Crystal record: Sn4SSe2Te (P2/m)

Sn4SSe2Te was built from Pb4SSe2Te (P2/m) by replacing Pb by Sn.

How was it computed?
The geometry is from r2SCAN (our DFT code, 500 eV cutoff) under symmetry constraints. Values from PBEsol (our DFT code) and the machine-learned potential SevenNet-0 follow a separate relaxation.

Computing times, on virtual CPUs of a shared AMD EPYC server
Method | k-points | One run
r2SCAN (our DFT code) | 4×6×4 | 43 s on 1 CPU
PBEsol (our DFT code) | 4×6×4 | 35 s on 1 CPU
r2SCAN+rVV10 (our DFT code) | 4×6×4 | 31 s on 1 CPU
SCAN+rVV10 (VASP) | 4×6×4 | not given
SevenNet-0 | n/a | under 1 s on 1 CPU
One run is the wall time to compute the 8-atom cell from scratch, at fixed geometry with those k-points, plus any analysis of its bands, orbitals and charges, which differs between methods.

A machine-learned potential finds that this structure, once disturbed, distorts and gains at least 12 meV per atom. The formation energy's elemental references include the S8 molecule.

Where are the atoms?
The crystal is monoclinic (P2/m). Its primitive cell in JSON:
{"lattice_angstrom": [[7.4299, 0.0, -0.0001], [0.0, 4.2883, 0.0], [-2.48, 0.0, 6.9897]], "species": ["S", "Se", "Se", "Te", "Sn", "Sn", "Sn", "Sn"], "fractional": [[0.0, 0.5, 0.5], [0.5, 0.5, 0.0], [0.5, 0.0, 0.5], [0.0, 0.0, 0.0], [0.2489, 0.0, 0.7387], [0.7511, 0.0, 0.2613], [0.2568, 0.5, 0.2651], [0.7432, 0.5, 0.7349]]}

What does the calculation predict?
Property | r2SCAN | PBEsol | SevenNet-0
Formation energy (eV/atom) | −0.345 | −0.390 | −0.382
Volume per atom (Å³) | 27.84 | 26.81 | 28.47
Bulk modulus (GPa) | n/a | 55 | 39
Shear modulus (GPa) | n/a | 31 | 17
Debye temperature from elasticity (K) | n/a | 248 | 189
Highest TO phonon at Γ (cm⁻¹) | 157 | 159 | 172

It has no band gap in r2SCAN.

What is known of its stability?
The polar vibrations of monochalcogenides of Ge, Sn or Pb are sensitive to the pseudopotential, the basis and, with a narrow gap or none, the k-mesh. Under one functional, two programs can differ on them by tens of cm⁻¹, and even on whether the cell is stable, so a difference between methods needn't come from the functional. At 0 K, r2SCAN finds it unstable, with imaginary vibration at the zone centre (down to 91i cm⁻¹).